Relaxed structures: Ni6In2BiSb

One point defect at a time was put into Ni6In2BiSb: Ni vacancy (next to 2 In, 6 Ni and 3 Sb); Sb-on-In antisite. The perfect cell has 30 atoms. Its lattice was held, and the atoms relaxed.

A neutral Ni vacancy (next to 2 In, 6 Ni and 3 Sb) in Ni6In2BiSb (P-6m2), 30-atom cell, relaxed in r2SCAN:
{"group": "P-62m", "cell": {"a": 7.28, "c": 10.32}, "sites": [["Bi", "3f", 0, 0.6669, 0], ["In", "2e", 0, 0, 0.2585], ["In", "4h", "1/3", "2/3", 0.252], ["Ni", "1a", 0, 0, 0], ["Ni", "2c", "1/3", "2/3", 0], ["Ni", "2d", "1/3", "2/3", 0.5], ["Ni", "6i", 0, 0.3327, 0.1277], ["Ni", "6i", 0, 0.3332, 0.38], ["Sb", "3g", 0, 0.6913, 0.5]]}

A neutral Ni vacancy (next to 2 In, 6 Ni and 3 Sb) in Ni6In2BiSb (P-6m2), 30-atom cell, relaxed in PBEsol:
{"group": "P-62m", "cell": {"a": 7.253, "c": 10.256}, "sites": [["Bi", "3f", 0, 0.6669, 0], ["In", "2e", 0, 0, 0.2589], ["In", "4h", "1/3", "2/3", 0.2518], ["Ni", "1a", 0, 0, 0], ["Ni", "2c", "1/3", "2/3", 0], ["Ni", "2d", "1/3", "2/3", 0.5], ["Ni", "6i", 0, 0.3325, 0.1277], ["Ni", "6i", 0, 0.3352, 0.3795], ["Sb", "3g", 0, 0.6928, 0.5]]}

A neutral Sb-on-In antisite in Ni6In2BiSb (P-6m2), 30-atom cell, relaxed in r2SCAN:
{"group": "P31m", "cell": {"a": 7.28, "c": 10.32}, "sites": [["Bi", "3c", 0, 0.6643, 0.9895], ["In", "1a", 0, 0, 0.7482], ["In", "2b", "1/3", "2/3", 0.2519], ["In", "2b", "1/3", "2/3", 0.7489], ["Ni", "1a", 0, 0, 0.0031], ["Ni", "1a", 0, 0, 0.4979], ["Ni", "2b", "1/3", "2/3", 0.0064], ["Ni", "2b", "1/3", "2/3", 0.4972], ["Ni", "3c", 0, 0.3217, 0.1288], ["Ni", "3c", 0, 0.3218, 0.3772], ["Ni", "3c", 0, 0.3326, 0.8727], ["Ni", "3c", 0, 0.3335, 0.621], ["Sb", "1a", 0, 0, 0.2508], ["Sb", "3c", 0, 0.6644, 0.5079]]}

A neutral Sb-on-In antisite in Ni6In2BiSb (P-6m2), 30-atom cell, relaxed in PBEsol:
{"group": "P31m", "cell": {"a": 7.253, "c": 10.256}, "sites": [["Bi", "3c", 0, 0.6646, 0.0098], ["In", "1a", 0, 0, 0.2515], ["In", "2b", "1/3", "2/3", 0.251], ["In", "2b", "1/3", "2/3", 0.7483], ["Ni", "1a", 0, 0, 0.5019], ["Ni", "1a", 0, 0, 0.9968], ["Ni", "2b", "1/3", "2/3", 0.5025], ["Ni", "2b", "1/3", "2/3", 0.9945], ["Ni", "3c", 0, 0.3226, 0.8714], ["Ni", "3c", 0, 0.3227, 0.623], ["Ni", "3c", 0, 0.3326, 0.1272], ["Ni", "3c", 0, 0.3335, 0.3787], ["Sb", "1a", 0, 0, 0.7491], ["Sb", "3c", 0, 0.6646, 0.4926]]}
